Relaxed structures: Zr2VCN2

Films of Zr2VCN2 with (010) faces were cut to different thicknesses. Each has the bulk's composition, and bare surfaces. Indices refer to the conventional cell of the ordered crystal (Imm2). The in-plane lattice was held at the bulk's, and all atoms relaxed.

The (010) surface of Zr2VCN2 (Imm2), 4.5 Å film, relaxed in PBEsol (Quantum ESPRESSO):
12
Lattice="9.4017 0 0 0 3.1442 0 0 0 15.2421" pbc="T T F"
N 4.663 1.572 6.407
Zr 3.047 0 6.508
Zr 6.36 0 6.485
C 8.004 1.572 6.531
N 1.47 1.572 6.61
V 9.363 0 6.842
V 4.662 1.572 8.4
N 6.171 0 8.632
C 3.303 0 8.711
Zr 7.748 1.572 8.734
N 9.363 0 8.835
Zr 1.659 1.572 8.757

The (010) surface of Zr2VCN2 (Imm2), 6.7 Å film, spin-polarized, relaxed in PBEsol (Quantum ESPRESSO):
18
Lattice="9.4017 0 0 0 3.1442 0 0 0 17.4841" pbc="T T F"
N 1.521 1.572 6.484
N 4.67 1.572 6.462
C 7.985 1.572 6.454
Zr 3.094 0 6.561
Zr 6.306 0 6.586
V 9.351 0 6.805
C 3.226 0 8.742
N 6.202 0 8.742
N 9.385 0 8.742
Zr 1.585 1.572 8.742
V 4.638 1.572 8.742
Zr 7.828 1.572 8.742
V 9.351 0 10.679
Zr 3.094 0 10.923
Zr 6.306 0 10.898
N 1.521 1.572 11
N 4.67 1.572 11.023
C 7.985 1.572 11.03

The (010) surface of Zr2VCN2 (Imm2), 9.0 Å film, relaxed in PBEsol (Quantum ESPRESSO):
24
Lattice="9.4017 0 0 0 3.1442 0 0 0 19.7262" pbc="T T F"
Zr 3.088 0 6.539
N 1.518 1.572 6.549
N 4.665 1.572 6.455
C 7.994 1.572 6.488
Zr 6.32 0 6.57
V 9.345 0 6.853
C 3.238 0 8.676
N 6.203 0 8.662
N 9.393 0 8.807
Zr 1.587 1.572 8.804
Zr 7.846 1.572 8.788
V 4.616 1.572 8.874
Zr 3.145 0 10.938
Zr 6.288 0 10.922
V 9.317 0 10.852
N 4.692 1.572 10.919
N 1.502 1.572 11.064
C 7.939 1.572 11.05
V 4.644 1.572 12.873
C 3.293 0 13.238
N 6.219 0 13.177
Zr 1.619 1.572 13.156
Zr 7.789 1.572 13.187
N 9.366 0 13.271
